Relaxed structures: SrRu2P2

One point defect at a time was put into SrRu2P2: Ru-on-P antisite; B interstitial. The perfect cell has 25 atoms. Its lattice was held, and the atoms relaxed.

SrRu2P2 (I4/mmm), relaxed in r2SCAN+SOC:
{"group": "I4/mmm", "cell": {"a": 4.029, "c": 11.344}, "sites": [["P", "4e", 0, 0, 0.3497], ["Ru", "4d", 0, 0.5, 0.25], ["Sr", "2a", 0, 0, 0]]}

A neutral Ru-on-P antisite in SrRu2P2 (I4/mmm), 25-atom cell, relaxed in r2SCAN:
{"group": "I4", "cell": {"a": 9.012, "c": 11.342}, "sites": [["P", "2a", 0, 0, 0.223], ["P", "8c", 0.0965, 0.7057, 0.4423], ["P", "8c", 0.0966, 0.7093, 0.7538], ["Ru", "2a", 0, 0, 0.0161], ["Ru", "4b", 0, 0.5, 0.3465], ["Ru", "8c", 0.099, 0.1975, 0.8608], ["Ru", "8c", 0.0998, 0.198, 0.3374], ["Sr", "2a", 0, 0, 0.6027], ["Sr", "8c", 0.1111, 0.6862, 0.0971]]}

A neutral Ru-on-P antisite in SrRu2P2 (I4/mmm), 25-atom cell, relaxed in PBEsol:
{"group": "I4", "cell": {"a": 8.985, "c": 10.994}, "sites": [["P", "2a", 0, 0, 0.2244], ["P", "8c", 0.0979, 0.7072, 0.7494], ["P", "8c", 0.0981, 0.704, 0.4466], ["Ru", "2a", 0, 0, 0.0139], ["Ru", "4b", 0, 0.5, 0.3467], ["Ru", "8c", 0.0987, 0.1977, 0.8581], ["Ru", "8c", 0.0995, 0.1984, 0.3401], ["Sr", "2a", 0, 0, 0.6024], ["Sr", "8c", 0.1088, 0.6871, 0.0973]]}

A neutral Ru-on-P antisite in SrRu2P2 (I4/mmm), 25-atom cell, relaxed in r2SCAN+SOC:
{"group": "I4", "cell": {"a": 9.01, "c": 11.344}, "sites": [["P", "2a", 0, 0, 0.2229], ["P", "8c", 0.0965, 0.7056, 0.4423], ["P", "8c", 0.0967, 0.7093, 0.7537], ["Ru", "2a", 0, 0, 0.0161], ["Ru", "4b", 0, 0.5, 0.3465], ["Ru", "8c", 0.099, 0.1976, 0.8607], ["Ru", "8c", 0.0998, 0.198, 0.3374], ["Sr", "2a", 0, 0, 0.6027], ["Sr", "8c", 0.1111, 0.6862, 0.0971]]}

A neutral B interstitial in SrRu2P2 (I4/mmm), 25-atom cell, relaxed in r2SCAN:
{"group": "I4/m", "cell": {"a": 9.012, "c": 11.342}, "sites": [["B", "2b", 0, 0, 0.5], ["P", "4e", 0, 0, 0.3426], ["P", "16i", 0.102, 0.6976, 0.1499], ["Ru", "4d", 0, 0.5, 0.25], ["Ru", "16i", 0.1003, 0.2012, 0.2452], ["Sr", "2a", 0, 0, 0], ["Sr", "8h", 0.1015, 0.6942, 0.5]]}

A neutral B interstitial in SrRu2P2 (I4/mmm), 25-atom cell, relaxed in PBEsol:
{"group": "I4/m", "cell": {"a": 8.985, "c": 10.994}, "sites": [["B", "2b", 0, 0, 0.5], ["P", "4e", 0, 0, 0.3385], ["P", "16i", 0.1032, 0.6958, 0.1452], ["Ru", "4d", 0, 0.5, 0.25], ["Ru", "16i", 0.1007, 0.202, 0.2419], ["Sr", "2a", 0, 0, 0], ["Sr", "8h", 0.0998, 0.6968, 0.5]]}

A neutral B interstitial in SrRu2P2 (I4/mmm), 25-atom cell, relaxed in r2SCAN+SOC:
{"group": "I4/m", "cell": {"a": 9.01, "c": 11.344}, "sites": [["B", "2b", 0, 0, 0.5], ["P", "4e", 0, 0, 0.3427], ["P", "16i", 0.102, 0.6976, 0.1499], ["Ru", "4d", 0, 0.5, 0.25], ["Ru", "16i", 0.1003, 0.2012, 0.2452], ["Sr", "2a", 0, 0, 0], ["Sr", "8h", 0.1015, 0.6942, 0.5]]}
